Relaxed structures: Ag2Te

One point defect at a time was put into Ag2Te: Ag vacancy (10-fold site); Te vacancy; Cu interstitial. The perfect cell has 24 atoms. Its lattice was held, and the atoms relaxed.

A neutral Cu interstitial in Ag2Te (P21/c), 24-atom cell, relaxed in r2SCAN:
25
Lattice="0 -8.9979 0 -8.0016 -4.499 0.0029 4.7832 0 -7.688" pbc="T T T"
Te -1.153 -8.144 -7.395
Te -1.178 -3.779 -7.43
Ag 1.458 -7.361 -6.583
Ag -3.693 -11.847 -6.378
Ag -3.691 -7.274 -6.391
Ag 1.45 -2.912 -6.443
Ag -2.107 -9.693 -5.228
Ag 2.81 -0.55 -5.158
Ag -2.14 -5.155 -5.108
Ag 2.968 -5.071 -5.069
Te 0.409 -6.102 -4.109
Te 0.338 -1.634 -4.09
Te -3.584 -12.106 -3.491
Te -3.615 -7.204 -3.491
Cu -3.404 -9.645 -2.911
Ag -1.024 -8.323 -2.834
Ag -0.941 -3.914 -2.692
Ag -6.171 -13.004 -2.631
Ag -6.049 -8.599 -2.558
Ag 0.42 -6.294 -1.23
Ag 0.489 -1.78 -1.243
Ag -4.576 -5.923 -1.129
Ag -4.723 -10.539 -0.861
Te -2.023 -9.64 -0.348
Te -1.969 -5.102 -0.201

A neutral Cu interstitial in Ag2Te (P21/c), 24-atom cell, relaxed in PBEsol:
25
Lattice="0 -8.8058 0 -7.8394 -4.4029 0.077 4.7575 0 -7.6343" pbc="T T T"
Te -1.055 -8.066 -7.287
Te -1.067 -3.761 -7.303
Ag 1.479 -7.203 -6.488
Ag 1.48 -2.836 -6.367
Ag -3.553 -11.603 -6.301
Ag -3.538 -7.147 -6.282
Ag -2.054 -9.468 -5.108
Ag 2.795 -0.544 -5.098
Ag -2.058 -5.017 -5.025
Ag 2.926 -4.973 -5.042
Te 0.438 -5.99 -4.081
Te 0.362 -1.617 -4.052
Te -3.454 -11.816 -3.419
Te -3.453 -6.953 -3.408
Cu -3.313 -9.371 -2.817
Ag -0.942 -8.165 -2.735
Ag -0.883 -3.847 -2.628
Ag -5.986 -12.687 -2.536
Ag -5.875 -8.34 -2.501
Ag 0.413 -6.111 -1.214
Ag 0.473 -1.715 -1.217
Ag -4.517 -5.874 -1.076
Ag -4.632 -10.405 -0.891
Te -1.995 -9.435 -0.321
Te -1.963 -4.988 -0.207
